Relaxed structures: ZrPtGe

A uniaxial stress strained ZrPtGe along [110]. Positive strain is tensile. Indices refer to the conventional cell of the ordered crystal (F-43m). The atoms and the rest of the lattice relaxed, so that the only stress is the imposed one.

ZrPtGe (F-43m), relaxed in PW91 (VASP):
{"group": "F-43m", "cell": {"a": 6.215}, "sites": [["Ge", "4b", 0, 0, 0.5], ["Pt", "4d", 0.25, 0.25, 0.75], ["Zr", "4a", 0, 0, 0]]}

ZrPtGe (F-43m), -1% uniaxial strain along [110], relaxed in PBEsol (Quantum ESPRESSO):
{"group": "Imm2", "cell": {"a": 4.293, "b": 4.343, "c": 6.164}, "sites": [["Ge", "2a", 0, 0, 0.4991], ["Pt", "2b", 0, 0.5, 0.2496], ["Zr", "2a", 0, 0, 0.0013]]}

ZrPtGe (F-43m), -1% uniaxial strain along [110], relaxed in PW91 (VASP):
{"group": "Imm2", "cell": {"a": 4.351, "b": 4.4, "c": 6.247}, "sites": [["Ge", "2a", 0, 0, 0.5009], ["Pt", "2b", 0, 0.5, 0.7504], ["Zr", "2a", 0, 0, 0.9988]]}

ZrPtGe (F-43m), -2% uniaxial strain along [110], relaxed in PBEsol (Quantum ESPRESSO):
{"group": "Imm2", "cell": {"a": 4.25, "b": 4.349, "c": 6.196}, "sites": [["Ge", "2a", 0, 0, 0.4981], ["Pt", "2b", 0, 0.5, 0.2493], ["Zr", "2a", 0, 0, 0.0026]]}

ZrPtGe (F-43m), -2% uniaxial strain along [110], relaxed in PW91 (VASP):
{"group": "Imm2", "cell": {"a": 4.307, "b": 4.406, "c": 6.281}, "sites": [["Ge", "2a", 0, 0, 0.4981], ["Pt", "2b", 0, 0.5, 0.2493], ["Zr", "2a", 0, 0, 0.0026]]}

ZrPtGe (F-43m), -3% uniaxial strain along [110], relaxed in PBEsol (Quantum ESPRESSO):
{"group": "Imm2", "cell": {"a": 4.207, "b": 4.356, "c": 6.23}, "sites": [["Ge", "2a", 0, 0, 0.4969], ["Pt", "2b", 0, 0.5, 0.249], ["Zr", "2a", 0, 0, 0.0041]]}

ZrPtGe (F-43m), -3% uniaxial strain along [110], relaxed in PW91 (VASP):
{"group": "Imm2", "cell": {"a": 4.263, "b": 4.412, "c": 6.316}, "sites": [["Ge", "2a", 0, 0, 0.497], ["Pt", "2b", 0, 0.5, 0.2491], ["Zr", "2a", 0, 0, 0.004]]}

ZrPtGe (F-43m), -3% uniaxial strain along [110], relaxed in PBE (CP2K):
{"group": "Imm2", "cell": {"a": 4.263, "b": 4.414, "c": 6.311}, "sites": [["Ge", "2a", 0, 0, 0.497], ["Pt", "2b", 0, 0.5, 0.249], ["Zr", "2a", 0, 0, 0.004]]}

ZrPtGe (F-43m), -3% uniaxial strain along [110], other dimensions held, relaxed in PBEsol (Quantum ESPRESSO):
{"group": "Imm2", "cell": {"a": 4.207, "b": 4.337, "c": 6.133}, "sites": [["Ge", "2a", 0, 0, 0.5027], ["Pt", "2b", 0, 0.5, 0.7509], ["Zr", "2a", 0, 0, 0.9964]]}

ZrPtGe (F-43m), -3% uniaxial strain along [110], other dimensions held, relaxed in PW91 (VASP):
{"group": "Imm2", "cell": {"a": 4.263, "b": 4.395, "c": 6.215}, "sites": [["Ge", "2a", 0, 0, 0.4973], ["Pt", "2b", 0, 0.5, 0.2491], ["Zr", "2a", 0, 0, 0.0036]]}
